Orthorhombic Mg9Sm11Fe4 from first principles

The starting structure is that of Dy11Ni4In9 (Cmmm), with Dy replaced by Sm, Ni replaced by Fe, and In replaced by Mg.

Method
VASP relaxed the atoms and the lattice in PBE, with PBE PAW potentials (Mg, Fe_pv, Sm_3), a 520 eV cutoff, Gaussian smearing of 0.1 eV and 2×2×7 k-points along the computed cell's own vectors. The spins are collinear and spin–orbit coupling is left out, so no moment has an orbital part. An atom's moment is the part within a sphere round it, so the atoms' moments needn't add up to the cell's. In a test, such moments on V to Ni lay typically 0.2 to 0.4 μB from measured ordered moments. In a test, a search of spin orders like the one below ended with antiparallel spins for three in four known antiferromagnets, and with parallel ones for seven in eight ferromagnets.

Computing times, on virtual CPUs of a shared Intel Xeon server
Method | k-points | Work | Runs | Total CPU time
PBE (VASP) | 2×2×7 | 1 cell of 24 atoms, relaxed | 5 | 9 h
A total includes any relaxation, mostly from another method's geometry, and further runs for band edges, spin states, other properties or references, whose cells and meshes can differ.

The 4f electrons of Sm are frozen in the core, as in Sm³⁺, so no computed moment includes theirs. By Hund's rules the free ion has 0.71 μB, from spin and orbit together, and a crystal's field can lower that. The PBE formation energy is against the pure elements, each relaxed by the same method, and has no fitted corrections. In a test on known compounds, such values lay typically 0.05 eV per atom from measured enthalpies, and over 0.18 in one case of ten. It doesn't show whether the crystal is stable against other compounds.

Structure
The crystal is orthorhombic (Cmmm). Its 24-atom cell in JSON:
{"lattice_angstrom": [[7.3397, -11.0953, 0.0], [7.3397, 11.0953, 0.0], [0.0, 0.0, 3.7827]], "species": ["Mg", "Mg", "Mg", "Mg", "Mg", "Mg", "Mg", "Mg", "Mg", "Fe", "Fe", "Fe", "Fe", "Sm", "Sm", "Sm", "Sm", "Sm", "Sm", "Sm", "Sm", "Sm", "Sm", "Sm"], "fractional": [[0.3662, 0.8467, 0.5], [0.6338, 0.1533, 0.5], [0.8467, 0.3662, 0.5], [0.1533, 0.6338, 0.5], [0.2195, 0.0763, 0.5], [0.7805, 0.9237, 0.5], [0.0763, 0.2195, 0.5], [0.9237, 0.7805, 0.5], [0.5, 0.5, 0.5], [0.4525, 0.2589, 0.5], [0.5475, 0.7411, 0.5], [0.2589, 0.4525, 0.5], [0.7411, 0.5475, 0.5], [0.4184, 0.0879, 0.0], [0.5816, 0.9121, 0.0], [0.0879, 0.4184, 0.0], [0.9121, 0.5816, 0.0], [0.1571, 0.8429, 0.0], [0.8429, 0.1571, 0.0], [0.3707, 0.6293, 0.0], [0.6293, 0.3707, 0.0], [0.3077, 0.3077, 0.0], [0.6923, 0.6923, 0.0], [0.0, 0.0, 0.0]]}

Spin moments in μB, without the 4f electrons of Sm, in the same order of atoms:
PBE: 0.00 0.00 0.00 0.00 0.00 0.00 0.00 0.00 −0.02 1.90 1.90 1.90 1.90 −0.18 −0.18 −0.18 −0.18 −0.02 −0.02 −0.18 −0.18 −0.18 −0.18 −0.03

Results
Net spin moment of the 24-atom cell, without the 4f electrons of Sm: PBE gives 4.60 μB
Formation energy: PBE gives −0.003 eV/atom
Volume: PBE gives 25.67 Å³ per atom

In PBE the state given has parallel spins, and no gap or one of under 0.1 eV. Its spins started with sizes of 3 μB on Fe. The crystal was first relaxed from a start with parallel spins, and two other patterns of signs were then tried at that geometry. The first state is the one given. The nearest other had antiparallel spins that cancel, and lay 28 meV per atom of Fe above it. An order that wasn't tried may lie lower. The relaxation kept the symmetry of the atoms and their starting spins. Any distortions of under 0.02 Å were then averaged out.